Computed properties of HfMoTa2O8 (P2/m)

This crystal was modelled from HfTaO4 (P2/m; itself made from HfS2 by substitution) by making a 1 + 1 superlattice of Hf and Mo (001) planes ({10-10} on the underlying hexagonal axes).

The geometry is from r2SCAN+D3(BJ) (VASP, 520 eV cutoff) under symmetry constraints. Single-point runs followed with the hybrid HSE06+D3(BJ) (VASP). Values from rev-vdW-DF2 (VASP) follow a separate relaxation.

Computing times, on virtual CPUs of a shared Intel Xeon server
Method | k-points | One run
r2SCAN+D3(BJ) (VASP) | 10×7×3 | not given
r2SCAN+D3(BJ) (GPAW) | 10×7×3 | 5.2 min on 8 CPUs
rev-vdW-DF2 (VASP) | 10×7×3 | not given
rMGGAC (VASP) | 10×7×3 | not given
r2SCAN+rVV10 (VASP) | 10×7×3 | not given
HSE06+D3(BJ) (VASP) | 10×8×4 | not given
PBEsol+DMFT (w2dynamics) | 12×8×4 | not given
One run is the wall time to compute the 12-atom cell from scratch, at fixed geometry with those k-points, plus any analysis of its bands, orbitals and charges, which differs between methods. HSE06+D3(BJ) (VASP) takes its exact exchange from every second k-point along each axis. DMFT's k-points and times are for primitive cells, which can have fewer atoms, and one run covers its bands and all the iterations of its loop.

data_HfMoTa2O8
_symmetry_space_group_name_H-M 'P2/m'
_symmetry_Int_Tables_number 10
_cell_length_a 4.732
_cell_length_b 3.104
_cell_length_c 10.397
_cell_angle_alpha 90
_cell_angle_beta 90.77
_cell_angle_gamma 90
loop_
_atom_site_label
_atom_site_fract_x
_atom_site_fract_y
_atom_site_fract_z
O1 0.214 0.5 0.5879
O2 0.2344 0.5 0.0844
O3 0.1793 0 0.3176
O4 0.7263 0 0.1697
Mo1 0 0 0
Hf1 0 0 0.5
Ta1 0.0369 0.5 0.7732

Method | Band gap (eV) | Formation energy (eV/atom) | Volume per atom (Å³)
r2SCAN+D3(BJ) | 0.35 | −2.716 | 12.72
HSE06+D3(BJ) | 1.25 | n/a | n/a
rev-vdW-DF2 | 0.22 | −2.657 | 12.87

In r2SCAN+D3(BJ) the gap is nearly direct in this ordered cell; the valence edge is mainly Mo d and O p; the conduction edge is mainly Mo d. Dynamical mean-field theory (PBEsol+DMFT in w2dynamics; U = 3.7 eV and J = 0.53 eV on Mo d; a static U of 8 eV on O p) describes the paramagnet at 600 K. Such results depend on U and J, and some true Mott insulators stay metals. The paramagnet is a semimetal, or has a gap too narrow to survive at this temperature. It has no large unscreened d moment.